Relaxed structures: InTe

One point defect at a time was put into InTe: In vacancy (10-fold site); In-on-Te antisite. The perfect cell has 32 atoms. Its lattice was held, and the atoms relaxed.

InTe (I4/mcm), relaxed in PBEsol (Quantum ESPRESSO):
{"group": "I4/mcm", "cell": {"a": 8.308, "c": 7.045}, "sites": [["In", "4a", 0, 0, 0.25], ["In", "4b", 0, 0.5, 0.25], ["Te", "8h", 0.1887, 0.3113, 0.5]]}

A neutral In vacancy (10-fold site) in InTe (I4/mcm), 32-atom cell, relaxed in PBEsol (Quantum ESPRESSO):
{"group": "I422", "cell": {"a": 11.75, "c": 14.091}, "sites": [["In", "2b", 0, 0, 0.5], ["In", "4c", 0, 0.5, 0], ["In", "4d", 0, 0.5, 0.25], ["In", "4e", 0, 0, 0.2267], ["In", "8g", 0.2468, 0.2468, 0], ["In", "8j", 0.2486, 0.2514, 0.25], ["Te", "16k", 0.0602, 0.2516, 0.1263], ["Te", "16k", 0.0629, 0.2488, 0.6243]]}

A neutral In-on-Te antisite in InTe (I4/mcm), 32-atom cell, relaxed in PBEsol (Quantum ESPRESSO) (doubtful: the result may have an error that comes from the set-up or the analysis):
{"group": "Imm2", "cell": {"a": 11.75, "b": 14.091, "c": 11.75}, "sites": [["In", "2b", 0, 0.5, 0.2652], ["In", "4d", 0, 0.1241, 0.0099], ["In", "4d", 0, 0.1271, 0.501], ["In", "4d", 0, 0.3729, 0.9993], ["In", "4d", 0, 0.3806, 0.4805], ["In", "8e", 0.2397, 0.3766, 0.7503], ["In", "8e", 0.2448, 0.1266, 0.7469], ["Te", "2a", 0, 0, 0.3149], ["Te", "2a", 0, 0, 0.6909], ["Te", "2b", 0, 0.5, 0.6899], ["Te", "4c", 0.1867, 0.5, 0.9965], ["Te", "4c", 0.1903, 0, 0.006], ["Te", "4d", 0, 0.2435, 0.8148], ["Te", "4d", 0, 0.2539, 0.1955], ["Te", "8e", 0.192, 0.2457, 0.5109]]}
